Relaxed structures: Pt2Pd2GeSi3

A uniaxial stress strained Pt2Pd2GeSi3 along [001]. Positive strain is tensile. Indices refer to the conventional cell of the ordered crystal (Pm). The atoms and the rest of the lattice relaxed, so that the only stress is the imposed one.

Pt2Pd2GeSi3 (Pm), -3% uniaxial strain along [001], relaxed in r2SCAN (VASP):
{"group": "Pm", "cell": {"a": 5.677, "b": 3.624, "c": 11.79, "beta": 90.2}, "sites": [["Ge", "1a", 0.1801, 0, 0.292], ["Ge", "1b", 0.3175, 0.5, 0.0437], ["Pd", "1a", 0.994, 0, 0.0927], ["Pd", "1a", 0.9975, 0, 0.5994], ["Pd", "1b", 0.5059, 0.5, 0.3491], ["Pd", "1b", 0.9957, 0.5, 0.8998], ["Pt", "1a", 0.4974, 0, 0.6506], ["Pt", "1a", 0.5165, 0, 0.1553], ["Pt", "1b", 0.5011, 0.5, 0.8441], ["Pt", "1b", 0.9944, 0.5, 0.4091], ["Si", "1a", 0.1852, 0, 0.7916], ["Si", "1a", 0.6745, 0, 0.9561], ["Si", "1a", 0.6856, 0, 0.4598], ["Si", "1b", 0.3232, 0.5, 0.5408], ["Si", "1b", 0.8155, 0.5, 0.708], ["Si", "1b", 0.8159, 0.5, 0.2079]]}

Pt2Pd2GeSi3 (Pm), -3% uniaxial strain along [001], relaxed in PBEsol (VASP):
{"group": "Pm", "cell": {"a": 5.636, "b": 3.619, "c": 11.709, "beta": 90.15}, "sites": [["Ge", "1a", 0.1799, 0, 0.293], ["Ge", "1b", 0.3176, 0.5, 0.0445], ["Pd", "1a", 0.0016, 0, 0.5983], ["Pd", "1a", 0.9971, 0, 0.0919], ["Pd", "1b", 0.5029, 0.5, 0.3482], ["Pd", "1b", 0.9918, 0.5, 0.901], ["Pt", "1a", 0.5008, 0, 0.6517], ["Pt", "1a", 0.519, 0, 0.1562], ["Pt", "1b", 0.4979, 0.5, 0.843], ["Pt", "1b", 0.9912, 0.5, 0.4099], ["Si", "1a", 0.1834, 0, 0.7929], ["Si", "1a", 0.6754, 0, 0.955], ["Si", "1a", 0.6844, 0, 0.4588], ["Si", "1b", 0.3229, 0.5, 0.542], ["Si", "1b", 0.817, 0.5, 0.7066], ["Si", "1b", 0.8173, 0.5, 0.207]]}

Pt2Pd2GeSi3 (Pm), -1.5% uniaxial strain along [001], relaxed in r2SCAN (VASP):
{"group": "Pm", "cell": {"a": 5.665, "b": 3.591, "c": 11.972, "beta": 90.2}, "sites": [["Ge", "1a", 0.1789, 0, 0.2905], ["Ge", "1b", 0.3174, 0.5, 0.0422], ["Pd", "1a", 0.9935, 0, 0.0928], ["Pd", "1a", 0.9979, 0, 0.5994], ["Pd", "1b", 0.506, 0.5, 0.3496], ["Pd", "1b", 0.996, 0.5, 0.8997], ["Pt", "1a", 0.4976, 0, 0.6505], ["Pt", "1a", 0.5155, 0, 0.1553], ["Pt", "1b", 0.5015, 0.5, 0.8442], ["Pt", "1b", 0.9948, 0.5, 0.4094], ["Si", "1a", 0.1852, 0, 0.79], ["Si", "1a", 0.6754, 0, 0.9571], ["Si", "1a", 0.6863, 0, 0.4611], ["Si", "1b", 0.3232, 0.5, 0.5397], ["Si", "1b", 0.8147, 0.5, 0.2092], ["Si", "1b", 0.8159, 0.5, 0.7095]]}

Pt2Pd2GeSi3 (Pm), -1.5% uniaxial strain along [001], relaxed in PBEsol (VASP):
{"group": "Pm", "cell": {"a": 5.628, "b": 3.583, "c": 11.89, "beta": 90.16}, "sites": [["Ge", "1a", 0.1788, 0, 0.2913], ["Ge", "1b", 0.3175, 0.5, 0.0428], ["Pd", "1a", 0.0018, 0, 0.5982], ["Pd", "1a", 0.9963, 0, 0.092], ["Pd", "1b", 0.5031, 0.5, 0.3486], ["Pd", "1b", 0.9922, 0.5, 0.9009], ["Pt", "1a", 0.501, 0, 0.6517], ["Pt", "1a", 0.5179, 0, 0.1562], ["Pt", "1b", 0.4985, 0.5, 0.8432], ["Pt", "1b", 0.9917, 0.5, 0.4101], ["Si", "1a", 0.1833, 0, 0.7911], ["Si", "1a", 0.6762, 0, 0.9562], ["Si", "1a", 0.6849, 0, 0.4603], ["Si", "1b", 0.323, 0.5, 0.5407], ["Si", "1b", 0.8163, 0.5, 0.2085], ["Si", "1b", 0.8175, 0.5, 0.7083]]}

Pt2Pd2GeSi3 (Pm), +1.5% uniaxial strain along [001], relaxed in r2SCAN (VASP):
{"group": "Pm", "cell": {"a": 5.631, "b": 3.537, "c": 12.337, "beta": 90.21}, "sites": [["Ge", "1a", 0.177, 0, 0.2881], ["Ge", "1b", 0.317, 0.5, 0.0395], ["Pd", "1a", 0.9922, 0, 0.093], ["Pd", "1a", 0.9984, 0, 0.5996], ["Pd", "1b", 0.5064, 0.5, 0.3506], ["Pd", "1b", 0.9965, 0.5, 0.8992], ["Pt", "1a", 0.4982, 0, 0.6503], ["Pt", "1a", 0.5132, 0, 0.1552], ["Pt", "1b", 0.5021, 0.5, 0.8444], ["Pt", "1b", 0.9962, 0.5, 0.4101], ["Si", "1a", 0.1858, 0, 0.7873], ["Si", "1a", 0.6773, 0, 0.9585], ["Si", "1a", 0.6883, 0, 0.4632], ["Si", "1b", 0.3235, 0.5, 0.5381], ["Si", "1b", 0.8116, 0.5, 0.211], ["Si", "1b", 0.8162, 0.5, 0.7118]]}

Pt2Pd2GeSi3 (Pm), +1.5% uniaxial strain along [001], relaxed in PBEsol (VASP):
{"group": "Pm", "cell": {"a": 5.601, "b": 3.522, "c": 12.252, "beta": 90.18}, "sites": [["Ge", "1a", 0.1769, 0, 0.2887], ["Ge", "1b", 0.3172, 0.5, 0.0398], ["Pd", "1a", 0.0022, 0, 0.5984], ["Pd", "1a", 0.9947, 0, 0.0923], ["Pd", "1b", 0.5036, 0.5, 0.3496], ["Pd", "1b", 0.9931, 0.5, 0.9004], ["Pt", "1a", 0.5015, 0, 0.6515], ["Pt", "1a", 0.5154, 0, 0.1561], ["Pt", "1b", 0.4993, 0.5, 0.8434], ["Pt", "1b", 0.9931, 0.5, 0.4107], ["Si", "1a", 0.1839, 0, 0.7881], ["Si", "1a", 0.6781, 0, 0.958], ["Si", "1a", 0.6864, 0, 0.4627], ["Si", "1b", 0.3231, 0.5, 0.5388], ["Si", "1b", 0.8136, 0.5, 0.2107], ["Si", "1b", 0.818, 0.5, 0.7108]]}

Pt2Pd2GeSi3 (Pm), +3% uniaxial strain along [001], relaxed in r2SCAN (VASP):
{"group": "Pm", "cell": {"a": 5.611, "b": 3.514, "c": 12.519, "beta": 90.22}, "sites": [["Ge", "1a", 0.1757, 0, 0.2871], ["Ge", "1b", 0.3169, 0.5, 0.0383], ["Pd", "1a", 0.9915, 0, 0.093], ["Pd", "1a", 0.9988, 0, 0.5998], ["Pd", "1b", 0.5065, 0.5, 0.3512], ["Pd", "1b", 0.9968, 0.5, 0.8989], ["Pt", "1a", 0.4986, 0, 0.6502], ["Pt", "1a", 0.5119, 0, 0.1552], ["Pt", "1b", 0.5022, 0.5, 0.8444], ["Pt", "1b", 0.9969, 0.5, 0.4106], ["Si", "1a", 0.1863, 0, 0.7861], ["Si", "1a", 0.6784, 0, 0.959], ["Si", "1a", 0.6894, 0, 0.4641], ["Si", "1b", 0.3238, 0.5, 0.5375], ["Si", "1b", 0.8099, 0.5, 0.2117], ["Si", "1b", 0.8165, 0.5, 0.7128]]}

Pt2Pd2GeSi3 (Pm), +3% uniaxial strain along [001], relaxed in PBEsol (VASP):
{"group": "Pm", "cell": {"a": 5.583, "b": 3.497, "c": 12.433, "beta": 90.18}, "sites": [["Ge", "1a", 0.1757, 0, 0.2877], ["Ge", "1b", 0.3171, 0.5, 0.0385], ["Pd", "1a", 0.0024, 0, 0.5985], ["Pd", "1a", 0.9939, 0, 0.0925], ["Pd", "1b", 0.5038, 0.5, 0.3501], ["Pd", "1b", 0.9935, 0.5, 0.9001], ["Pt", "1a", 0.5017, 0, 0.6514], ["Pt", "1a", 0.5141, 0, 0.156], ["Pt", "1b", 0.4996, 0.5, 0.8434], ["Pt", "1b", 0.9939, 0.5, 0.4111], ["Si", "1a", 0.1843, 0, 0.7868], ["Si", "1a", 0.679, 0, 0.9586], ["Si", "1a", 0.6872, 0, 0.4637], ["Si", "1b", 0.3234, 0.5, 0.5381], ["Si", "1b", 0.8121, 0.5, 0.2115], ["Si", "1b", 0.8183, 0.5, 0.7119]]}

Pt2Pd2GeSi3 (Pm), +3% uniaxial strain along [001], other dimensions held, relaxed in r2SCAN (VASP):
{"group": "Pm", "cell": {"a": 5.65, "b": 3.562, "c": 12.519, "beta": 90.21}, "sites": [["Ge", "1a", 0.1771, 0, 0.2881], ["Ge", "1b", 0.3152, 0.5, 0.0394], ["Pd", "1a", 0.9896, 0, 0.0934], ["Pd", "1a", 0.9968, 0, 0.6005], ["Pd", "1b", 0.5087, 0.5, 0.3516], ["Pd", "1b", 0.9988, 0.5, 0.8981], ["Pt", "1a", 0.4968, 0, 0.6496], ["Pt", "1a", 0.5106, 0, 0.1548], ["Pt", "1b", 0.504, 0.5, 0.8449], ["Pt", "1b", 0.9988, 0.5, 0.4104], ["Si", "1a", 0.1888, 0, 0.7869], ["Si", "1a", 0.6785, 0, 0.9582], ["Si", "1a", 0.6918, 0, 0.4633], ["Si", "1b", 0.3231, 0.5, 0.5382], ["Si", "1b", 0.8072, 0.5, 0.2106], ["Si", "1b", 0.8142, 0.5, 0.7121]]}

Pt2Pd2GeSi3 (Pm), +3% uniaxial strain along [001], other dimensions held, relaxed in PBEsol (VASP):
{"group": "Pm", "cell": {"a": 5.617, "b": 3.55, "c": 12.433, "beta": 90.18}, "sites": [["Ge", "1a", 0.177, 0, 0.2887], ["Ge", "1b", 0.3158, 0.5, 0.0396], ["Pd", "1a", 0.0007, 0, 0.5991], ["Pd", "1a", 0.9924, 0, 0.0928], ["Pd", "1b", 0.5055, 0.5, 0.3506], ["Pd", "1b", 0.9951, 0.5, 0.8994], ["Pt", "1a", 0.5001, 0, 0.6509], ["Pt", "1a", 0.513, 0, 0.1556], ["Pt", "1b", 0.5011, 0.5, 0.8438], ["Pt", "1b", 0.9954, 0.5, 0.4109], ["Si", "1a", 0.1866, 0, 0.7878], ["Si", "1a", 0.6795, 0, 0.9576], ["Si", "1a", 0.6895, 0, 0.4628], ["Si", "1b", 0.3226, 0.5, 0.539], ["Si", "1b", 0.8096, 0.5, 0.2103], ["Si", "1b", 0.8161, 0.5, 0.711]]}
